Crystal record: AuHg4 (I4/mmm)

AuHg4 was modelled from AuAg4 (I4/mmm) by replacing Ag by Hg.

Method
We optimised the atoms and lattice with plane-wave PBEsol, keeping the symmetry. For comparison we relaxed it with the hybrid HSE06 and the hybrid HSE12s.

Computing times, on virtual CPUs of a shared Intel Xeon server
Method | k-points | One run
PBEsol | 13×13×13 | 6 min on 1 CPU
HSE12s | 11×11×11 | 2.7 min on 16 CPUs
HSE06 | 11×11×11 | 2.8 min on 16 CPUs
One run is the wall time to compute the 5-atom cell from scratch, at fixed geometry with those k-points, plus any analysis of its bands, orbitals and charges, which differs between methods.

A machine-learned potential finds that this structure, once disturbed, distorts and gains at least 74 meV per atom. PBEsol: This metal's shear constants change too much with the k-mesh or smearing to give. HSE06 tends to make a metal's bands too wide and its moments too large, so a GGA is often nearer to measurement. HSE12s tends to make a metal's bands too wide and its moments too large, so a GGA is often nearer to measurement. HSE12s is a refit of the screened hybrid HSE06, with more exact exchange of half the range. The density of states is a broadened average over interpolated bands, and can be 20% or more from the value at the Fermi level itself.

Structure
The crystal is tetragonal (I4/mmm). Its primitive cell in extended XYZ format, in Å:
5
Lattice="0 -3.1023 0 -3.1023 0 0 1.5512 -1.5512 -11.0615" pbc="T T T"
Hg -1.551 -1.551 -6.721
Hg 0 -3.102 -4.34
Hg -1.551 -1.551 -1.993
Hg 0 -3.102 -9.068
Au 0 0 0

Stability
In PBEsol it is unstable against its elements.

Properties
Method | Formation energy (eV/atom) | Volume per atom (Å³) | Density of states at E_F (states/eV per atom) | Highest phonon at Γ (cm⁻¹)
PBEsol | 0.062 | 21.29 | 0.40 | 96
HSE06 | 0.078 | 22.85 | 0.35 | n/a
HSE12s | n/a | 22.78 | 0.35 | n/a

It has no band gap in PBEsol, and the states at the Fermi level are mainly Hg s and Hg p. It has none in HSE12s or HSE06 either. r2SCAN in a DFT program has no result, as it relaxes the crystal to another structure. The machine-learned potential PET-MAD-S 1.6 has no result, as it relaxes the crystal to another structure.